CoAgAl2 (R-3m)

This crystal was built from NiAgAl2 (R-3m; itself made from Al by substitution) by replacing Ni by Co.

Method
Structure relaxed by PBEsol in the program Quantum ESPRESSO. Also run on that structure: r2SCAN (VASP). Relaxed separately: the machine-learned potential PET-OMat-S and PBE (VASP).

Computing times, on virtual CPUs of a shared server
Method | k-points | One run
PBEsol (Quantum ESPRESSO) | 16×16×16 | 3 min on 16 CPUs
PBE (VASP) | 16×16×16 | not given
r2SCAN (VASP) | 16×16×16 | not given
PET-OMat-S | n/a | under 1 s on 1 CPU
One run is the wall time to compute the 4-atom cell from scratch, at fixed geometry with those k-points, plus any analysis of its bands, orbitals and charges, which differs between methods.

The density of states is a broadened average over interpolated bands, and can be 20% or more from the value at the Fermi level itself. The Fermi velocity is from interpolated bands, which at times puts it 10 to 20% too low. The spins were started parallel, and another order may lie lower.

Properties
Property | PBEsol | PET-OMat-S | r2SCAN | PBE
Formation energy (eV/atom) | −0.159 | −0.159 | n/a | −0.159
Spin moment per atom (μB) | 0.14 | n/a | 0.23 | 0.15
Volume per atom (Å³) | 14.03 | 14.61 | n/a | 14.59
Bulk modulus (GPa) | n/a | 110 | n/a | n/a
Density of states at E_F (states/eV per atom) | 0.54 | n/a | 0.44 | 0.57
Mean Fermi velocity (10⁵ m/s) | 4.8 | n/a | 5.9 | 4.7

It has no band gap in PBEsol.

Stability
At 0 K, PET-OMat-S finds no imaginary vibration in a supercell of 64 atoms.

Structure
The crystal is trigonal (R-3m). Its primitive cell in fractional coordinates:
a, b, c = 2.795, 2.795, 8.447 Å; α, β, γ = 99.52°, 99.52°, 60°
Al 0.2603 0.2603 0.7809
Al 0.7397 0.7397 0.2191
Co 0 0 0
Ag 0.5 0.5 0.5